Computed properties of K2Au2SeS3 (Amm2)

This crystal was built from KAuSe2 (P4/mbm) by replacing 75% of the Se by S in an ordered pattern.

How was it computed?
Our DFT code relaxed the cell in r2SCAN, with our DFT code's soft PAW datasets, plane waves to 500 eV, Gaussian smearing of 0.02 eV. That geometry also served for the hybrid HSE06 (VASP). A copy was also relaxed with PBEsol (our DFT code) and the machine-learned potential SevenNet-0.

Computing times, on virtual CPUs of a shared AMD EPYC server
Method | k-points | One run
r2SCAN (our DFT code) | 3×3×7 | 42 s on 1 CPU
PBEsol (our DFT code) | 3×3×7 | 21 s on 1 CPU
r2SCAN+D3(BJ) (GPAW) | 3×3×7 | not given
TASK (VASP) | 3×3×7 | not given
HSE06 (VASP) | 2×2×4 | not given
DSH (our DFT code) | 2×2×4 | 70 s on 1 CPU
SevenNet-0 | n/a | under 1 s on 1 CPU
One run is the wall time to compute the 8-atom cell from scratch, at fixed geometry with those k-points, plus any analysis of its bands, orbitals and charges, which differs between methods. One run of DSH (our DFT code) leaves out the run for its permittivity.

The formation energy's elemental references include the S8 molecule.

Where are the atoms?
The crystal is orthorhombic, Amm2 (No. 38), with a = 3.557 Å, b = 10.780 Å, c = 10.691 Å. Its sites are K 4d (0, 0.2404, 0.2485); S 4e (1/2, 0.3540, 0.0014), 2b (1/2, 0, 0.1510); Se 2b (1/2, 0, 0.8435); Au 2a (0, 0, 0.5022), 2a (0, 0, 0.0033).

What is known of its stability?
At 0 K, r2SCAN finds a vibration that is very soft or unstable. Its r2SCAN energy of mixing from KAuSe2 and KAuS2 in the P4/mbm structure is +4 meV/atom.

What does the calculation predict?
Property | r2SCAN | HSE06 | PBEsol | SevenNet-0
Band gap (eV) | 1.20 | 1.92 | 0.95 | n/a
Formation energy (eV/atom) | −0.714 | n/a | −0.595 | −0.590
Volume per atom (Å³) | 25.62 | n/a | 24.95 | 26.67
Bulk modulus (GPa) | n/a | n/a | 26 | 16
Harmonic-mean electron mass (m_e) | 0.672 | n/a | 0.647 | n/a
Harmonic-mean hole mass (m_e) | 2.00 | n/a | 1.94 | n/a
Long-wavelength refractive index | 2.50 | n/a | 2.65 | n/a
Shear modulus (GPa) | n/a | n/a | 12 | 7

In r2SCAN the gap is indirect; the valence edge is mainly S p and Se p; the conduction edge is mainly S p, Se p and Au d.